Relaxed structures: HfPd4In3

One point defect at a time was put into HfPd4In3: Pd vacancy; In-on-Pd antisite; Pd-on-Hf antisite. The perfect cell has 32 atoms. Its lattice was held, and the atoms relaxed.

HfPd4In3 (I4/mmm), relaxed in PBEsol:
{"group": "I4/mmm", "cell": {"a": 4.628, "c": 12.847}, "sites": [["Hf", "2a", 0, 0, 0], ["In", "2b", 0, 0, 0.5], ["In", "4e", 0, 0, 0.25], ["Pd", "8g", 0, 0.5, 0.1227]]}

A neutral Pd vacancy in HfPd4In3 (I4/mmm), 32-atom cell, relaxed in r2SCAN:
31
Lattice="-4.6562 4.6562 0 -4.6562 -4.6562 0 0 -4.6562 12.9342" pbc="T T T"
Pd -6.984 0 1.536
Pd -4.656 -2.328 1.567
Pd -2.328 0 1.628
Pd -4.656 2.328 1.567
In -4.632 -4.656 3.248
In -6.984 -2.311 3.238
In -2.328 -2.345 3.238
In -4.68 0 3.248
Pd -4.656 -2.328 4.887
Pd -2.328 0 4.913
Pd -4.656 2.328 4.887
Pd -6.984 0 4.978
In -4.73 -4.656 6.52
Hf -6.984 -2.33 6.491
Hf -2.328 -2.326 6.491
In -4.582 0 6.52
Pd -4.656 -6.984 8.054
Pd -2.328 -4.656 8.083
Pd -4.656 -2.328 8.054
In -4.705 -4.656 9.658
In -6.984 -2.416 9.656
In -2.328 -2.24 9.656
In -4.608 0 9.658
Pd -4.656 -6.984 11.328
Pd -2.328 -4.656 11.277
Pd -4.656 -2.328 11.328
Pd -6.984 -4.656 11.393
In -2.328 -6.958 12.917
Hf -4.643 -4.656 12.915
Hf -0.013 -4.656 12.915
In -2.328 -2.355 12.917

A neutral Pd vacancy in HfPd4In3 (I4/mmm), 32-atom cell, relaxed in PBEsol:
31
Lattice="-4.6276 4.6276 0 -4.6276 -4.6276 0 0 -4.6276 12.8472" pbc="T T T"
Pd -6.941 0 1.522
Pd -4.628 -2.314 1.562
Pd -2.314 0 1.63
Pd -4.628 2.314 1.562
In -4.599 -4.628 3.224
In -6.941 -2.292 3.221
In -2.314 -2.336 3.221
In -4.656 0 3.224
Pd -4.628 -2.314 4.855
Pd -6.941 0 4.949
Pd -2.314 0 4.857
Pd -4.628 2.314 4.855
Hf -6.941 -2.318 6.448
Hf -2.314 -2.309 6.448
In -4.708 -4.628 6.478
In -4.547 0 6.478
Pd -4.628 -6.941 8.005
Pd -2.314 -4.628 8.031
Pd -4.628 -2.314 8.005
In -4.68 -4.628 9.596
In -6.941 -2.404 9.586
In -2.314 -2.223 9.586
In -4.575 0 9.596
Pd -4.628 -6.941 11.244
Pd -2.314 -4.628 11.187
Pd -4.628 -2.314 11.244
Pd -6.941 -4.628 11.32
In -2.314 -6.91 12.83
Hf -4.611 -4.628 12.828
Hf -0.017 -4.628 12.828
In -2.314 -2.345 12.83

A neutral In-on-Pd antisite in HfPd4In3 (I4/mmm), 32-atom cell, relaxed in r2SCAN:
32
Lattice="-4.6562 4.6562 0 -4.6562 -4.6562 0 0 -4.6562 12.9342" pbc="T T T"
In -6.984 -2.291 0.013
Hf -9.277 0 0.022
Hf -4.691 0 0.022
In -6.984 2.291 0.013
Pd -2.328 0 1.549
Pd -4.656 -2.328 1.58
Pd -6.984 0 1.621
Pd -4.656 2.328 1.58
In -4.695 -4.656 3.217
In -6.984 -2.36 3.216
In -2.328 -2.296 3.216
In -4.617 0 3.217
Pd -6.984 0 4.758
Pd -4.656 -2.328 4.862
Pd -4.656 2.328 4.862
Pd -2.328 0 4.952
In -4.58 -4.656 6.402
Hf -2.328 -2.398 6.409
Hf -6.984 -2.259 6.409
In -4.732 0 6.402
Pd -4.656 -6.984 8.015
Pd -2.328 -4.656 8.021
Pd -4.656 -2.328 8.015
In -6.984 -4.656 8.127
In -2.328 -2.419 9.749
In -6.984 -2.238 9.749
In -4.526 -4.656 9.781
In -4.786 0 9.781
Pd -6.984 -4.656 11.26
Pd -4.656 -6.984 11.372
Pd -4.656 -2.328 11.372
Pd -2.328 -4.656 11.515

A neutral In-on-Pd antisite in HfPd4In3 (I4/mmm), 32-atom cell, relaxed in PBEsol:
32
Lattice="-4.6276 4.6276 0 -4.6276 -4.6276 0 0 -4.6276 12.8472" pbc="T T T"
In -6.941 -2.274 0.015
Hf -9.218 0 0.022
Hf -4.665 0 0.022
In -6.941 2.274 0.015
Pd -2.314 0 1.536
Pd -4.628 -2.314 1.573
Pd -6.941 0 1.621
Pd -4.628 2.314 1.573
In -4.669 -4.628 3.191
In -6.941 -2.349 3.198
In -2.314 -2.279 3.198
In -4.587 0 3.191
Pd -6.941 0 4.717
Pd -4.628 -2.314 4.825
Pd -4.628 2.314 4.825
Pd -2.314 0 4.916
In -4.549 -4.628 6.358
Hf -2.314 -2.383 6.366
Hf -6.941 -2.244 6.366
In -4.706 0 6.358
Pd -4.628 -6.941 7.966
Pd -2.314 -4.628 7.972
Pd -4.628 -2.314 7.966
In -6.941 -4.628 8.066
In -4.503 -4.628 9.716
In -2.314 -2.403 9.681
In -6.941 -2.224 9.681
In -4.753 0 9.716
Pd -6.941 -4.628 11.186
Pd -4.628 -6.941 11.293
Pd -4.628 -2.314 11.293
Pd -2.314 -4.628 11.436

A neutral Pd-on-Hf antisite in HfPd4In3 (I4/mmm), 32-atom cell, relaxed in r2SCAN:
{"group": "I4/mmm", "cell": {"a": 6.585, "c": 25.868}, "sites": [["Hf", "2b", 0, 0, 0.5], ["Hf", "4d", 0, 0.5, 0.25], ["In", "4c", 0, 0.5, 0], ["In", "4e", 0, 0, 0.119], ["In", "4e", 0, 0, 0.2524], ["In", "4e", 0, 0, 0.3739], ["In", "8g", 0, 0.5, 0.1249], ["Pd", "2a", 0, 0, 0], ["Pd", "16m", 0.2406, 0.2406, 0.4382], ["Pd", "16m", 0.2422, 0.2422, 0.1885]]}

A neutral Pd-on-Hf antisite in HfPd4In3 (I4/mmm), 32-atom cell, relaxed in PBEsol:
{"group": "I4/mmm", "cell": {"a": 6.544, "c": 25.694}, "sites": [["Hf", "2b", 0, 0, 0.5], ["Hf", "4d", 0, 0.5, 0.25], ["In", "4c", 0, 0.5, 0], ["In", "4e", 0, 0, 0.1188], ["In", "4e", 0, 0, 0.2527], ["In", "4e", 0, 0, 0.3741], ["In", "8g", 0, 0.5, 0.125], ["Pd", "2a", 0, 0, 0], ["Pd", "16m", 0.2414, 0.2414, 0.4384], ["Pd", "16m", 0.2417, 0.2417, 0.1884]]}
